Crystal record: Hf3Si3As8 (Imm2)

This crystal was modelled from Hf3Si3N8 (Imm2; itself made from Si3N4 by substitution) by replacing N by As.

VASP relaxed the cell in r2SCAN, with PBE PAW potentials (Si, As, Hf_pv), a 520 eV cutoff, Gaussian smearing of 0.1 eV. That geometry also served for TPSS (VASP). A copy was also relaxed with LDA (Quantum ESPRESSO) and the machine-learned potential PET-MAD-S 1.6.

Computing times, on virtual CPUs of a shared server
Method | k-points | One run
r2SCAN (VASP) | 6×6×6 | not given
r2SCAN (GPAW) | 6×6×6 | 19 min on 8 CPUs
LDA (Quantum ESPRESSO) | 6×6×6 | not given
TPSS (VASP) | 6×6×6 | not given
PET-MAD-S 1.6 | n/a | under 1 s on 1 CPU
One run is the wall time to compute the 14-atom cell from scratch, at fixed geometry with those k-points, plus any analysis of its bands, orbitals and charges, which differs between methods.

The density of states is a broadened average over interpolated bands, and can be 20% or more from the value at the Fermi level itself.

Formation energy (eV/atom): r2SCAN gives −0.267, LDA gives −0.189, PET-MAD-S 1.6 gives −0.260
Volume per atom (Å³): r2SCAN gives 22.19, LDA gives 20.98, PET-MAD-S 1.6 gives 22.28
Density of states within 0.4 eV of E_F (states/eV per atom): r2SCAN gives 0.31, LDA gives 0.41, TPSS gives 0.38

It has no band gap in r2SCAN, and the states at the Fermi level are mainly As p and Hf d.

At 0 K, PET-MAD-S 1.6 finds almost no stiffness against one strain.

{"space_group": "Imm2 (No. 44)", "abc_angstrom": [7.394, 8.044, 10.449], "angles": [90, 90, 90], "sites": [["As", "4d", 0, 0.2926, 0.863], ["As", "4c", 0.2477, 0, 0.6563], ["As", "4d", 0, 0.1773, 0.3563], ["As", "4c", 0.2751, 0, 0.0647], ["Si", "4c", 0.2608, 0, 0.4286], ["Si", "2a", 0, 0, 0.9561], ["Hf", "4d", 0, 0.2406, 0.606], ["Hf", "2b", 0, 0.5, 0.3441]]}